Relaxed structures: Zr5CN4

Biaxial strain was applied to Zr5CN4 in the (100) plane. Positive strain is tensile. Indices refer to the conventional cell of the ordered crystal (C2/m). On the cubic axes of the simpler crystal in which C and N aren't told apart, (100) is of the type {211}. The atoms and the rest of the lattice relaxed, so that the only stress is the imposed one.

Zr5CN4 (C2/m), relaxed in r2SCAN (VASP):
{"group": "C2/m", "cell": {"a": 10.82, "b": 3.262, "c": 7.996, "beta": 119.51}, "sites": [["C", "2c", 0, 0, 0.5], ["N", "4i", 0.0993, 0.5, 0.902], ["N", "4i", 0.1987, 0, 0.2942], ["Zr", "2a", 0, 0, 0], ["Zr", "4i", 0.1005, 0.5, 0.4039], ["Zr", "4i", 0.1955, 0, 0.7968]]}

Zr5CN4 (C2/m), -0.8% biaxial strain in the (100) plane, relaxed in r2SCAN (VASP):
{"group": "C2/m", "cell": {"a": 10.855, "b": 3.236, "c": 7.932, "beta": 119.29}, "sites": [["C", "2c", 0, 0, 0.5], ["N", "4i", 0.0994, 0.5, 0.9022], ["N", "4i", 0.1988, 0, 0.2944], ["Zr", "2a", 0, 0, 0], ["Zr", "4i", 0.1005, 0.5, 0.4036], ["Zr", "4i", 0.1954, 0, 0.7968]]}

Zr5CN4 (C2/m), -0.8% biaxial strain in the (100) plane, relaxed in PBEsol (Quantum ESPRESSO):
{"group": "C2/m", "cell": {"a": 10.771, "b": 3.21, "c": 7.865, "beta": 119.31}, "sites": [["C", "2c", 0, 0, 0.5], ["N", "4i", 0.0991, 0.5, 0.9014], ["N", "4i", 0.1994, 0, 0.2957], ["Zr", "2a", 0, 0, 0], ["Zr", "4i", 0.1006, 0.5, 0.4026], ["Zr", "4i", 0.1967, 0, 0.7983]]}

Zr5CN4 (C2/m), +0.8% biaxial strain in the (100) plane, relaxed in r2SCAN (VASP):
{"group": "C2/m", "cell": {"a": 10.79, "b": 3.288, "c": 8.06, "beta": 119.74}, "sites": [["C", "2c", 0, 0, 0.5], ["N", "4i", 0.0992, 0.5, 0.9018], ["N", "4i", 0.1985, 0, 0.2938], ["Zr", "2a", 0, 0, 0], ["Zr", "4i", 0.1005, 0.5, 0.4042], ["Zr", "4i", 0.1955, 0, 0.7968]]}

Zr5CN4 (C2/m), +0.8% biaxial strain in the (100) plane, relaxed in PBEsol (Quantum ESPRESSO):
{"group": "C2/m", "cell": {"a": 10.697, "b": 3.262, "c": 7.992, "beta": 119.72}, "sites": [["C", "2c", 0, 0, 0.5], ["N", "4i", 0.099, 0.5, 0.901], ["N", "4i", 0.1992, 0, 0.2952], ["Zr", "2a", 0, 0, 0], ["Zr", "4i", 0.1006, 0.5, 0.4031], ["Zr", "4i", 0.1967, 0, 0.7982]]}

Zr5CN4 (C2/m), +1.6% biaxial strain in the (100) plane, relaxed in r2SCAN (VASP):
{"group": "C2/m", "cell": {"a": 10.764, "b": 3.314, "c": 8.124, "beta": 119.99}, "sites": [["C", "2c", 0, 0, 0.5], ["N", "4i", 0.0992, 0.5, 0.9016], ["N", "4i", 0.1984, 0, 0.2935], ["Zr", "2a", 0, 0, 0], ["Zr", "4i", 0.1005, 0.5, 0.4045], ["Zr", "4i", 0.1955, 0, 0.7967]]}

Zr5CN4 (C2/m), +1.6% biaxial strain in the (100) plane, relaxed in PBEsol (Quantum ESPRESSO):
{"group": "C2/m", "cell": {"a": 10.666, "b": 3.288, "c": 8.056, "beta": 119.94}, "sites": [["C", "2c", 0, 0, 0.5], ["N", "4i", 0.099, 0.5, 0.9008], ["N", "4i", 0.199, 0, 0.295], ["Zr", "2a", 0, 0, 0], ["Zr", "4i", 0.1006, 0.5, 0.4033], ["Zr", "4i", 0.1968, 0, 0.7981]]}

Zr5CN4 (C2/m), +1.6% biaxial strain in the (100) plane, other dimensions held, relaxed in r2SCAN (VASP):
{"group": "C2/m", "cell": {"a": 10.863, "b": 3.314, "c": 8.124, "beta": 119.9}, "sites": [["C", "2c", 0, 0, 0.5], ["N", "4i", 0.0992, 0.5, 0.9018], ["N", "4i", 0.1984, 0, 0.2935], ["Zr", "2a", 0, 0, 0], ["Zr", "4i", 0.1003, 0.5, 0.4046], ["Zr", "4i", 0.1953, 0, 0.7966]]}

Zr5CN4 (C2/m), +1.6% biaxial strain in the (100) plane, other dimensions held, relaxed in PBEsol (Quantum ESPRESSO):
{"group": "C2/m", "cell": {"a": 10.774, "b": 3.288, "c": 8.056, "beta": 119.9}, "sites": [["C", "2c", 0, 0, 0.5], ["N", "4i", 0.099, 0.5, 0.901], ["N", "4i", 0.1991, 0, 0.2951], ["Zr", "2a", 0, 0, 0], ["Zr", "4i", 0.1005, 0.5, 0.4034], ["Zr", "4i", 0.1966, 0, 0.7981]]}
